Computed properties of MoWFe6 (Amm2)

This crystal was built from MoCr3 (Cmcm) by replacing Cr by Fe, then making a 1 + 1 superlattice of Mo and W (001) planes ({110} on the underlying cubic axes).

How was it computed?
VASP relaxed the cell in r2SCAN, with PBE PAW potentials (Fe, Mo_sv, W_sv), a 450 eV cutoff, Gaussian smearing of 0.1 eV. A copy was also relaxed with PBEsol (VASP) and the machine-learned potential PET-OMat-S.

Computing times, on virtual CPUs of a shared Intel Xeon server
Method | k-points | One run
r2SCAN (VASP) | 10×9×9 | not given
r2SCAN (GPAW) | 10×9×9 | 11 min on 8 CPUs
PBEsol (VASP) | 10×9×9 | not given
TM (VASP) | 10×9×9 | not given
PET-OMat-S | n/a | under 1 s on 1 CPU
PBEsol+DMFT (w2dynamics) | 8×8×8 | not given
One run is the wall time to compute the 8-atom cell from scratch, at fixed geometry with those k-points, plus any analysis of its bands, orbitals and charges, which differs between methods. DMFT's k-points and times are for primitive cells, which can have fewer atoms, and one run covers its bands and all the iterations of its loop.

r2SCAN tends to overstate a metal's moments. Bulk MoWFe6 (1 + 1 superlattice) was computed with parallel spins. At its relaxed geometry under PBEsol, the lower of two antiparallel starts ends about 35 meV per magnetic atom higher, and no other order was tried. That test may not hold for r2SCAN, which finds much larger moments.

Where are the atoms?
The crystal is orthorhombic (Amm2). Its primitive cell in extended XYZ format, in Å:
8
Lattice="0 0 -4.1297 1.7499 -4.7736 0 -5.0839 -0.0637 0" pbc="T T T"
Fe -0.822 -3.001 -1.032
Fe -2.521 -1.83 -3.097
Fe -3.325 -3.028 -1.032
Fe -0.011 -1.814 -3.097
Fe -1.643 -4.181 -3.097
Fe -1.687 -0.653 -1.032
W -4.192 -0.679 -1.032
Mo 0.865 -4.164 -3.097

What does the calculation predict?
Property | Method and value
Formation energy (eV/atom) | PBEsol gives 0.062, PET-OMat-S gives 0.056
Spin moment per atom (μB) | PBEsol gives 1.30
Volume per atom (Å³) | PBEsol gives 11.91, PET-OMat-S gives 12.43
Bulk modulus (GPa) | PET-OMat-S gives 183

Dynamical mean-field theory (PBEsol+DMFT in w2dynamics; U = 6.6 eV and J = 0.82 eV on Fe d; U = 3.2 eV and J = 0.53 eV on Mo d) describes the paramagnet at 600 K. Such results depend on U and J. The paramagnet is a bad metal, in which d electrons of Fe scatter too strongly to form quasiparticles, so it has no mass enhancement. It has unscreened d moments of up to 2.1 μB.

What is known of its stability?
At 0 K, PET-OMat-S finds no imaginary vibration in a supercell of 64 atoms. In r2SCAN it is unstable against its elements.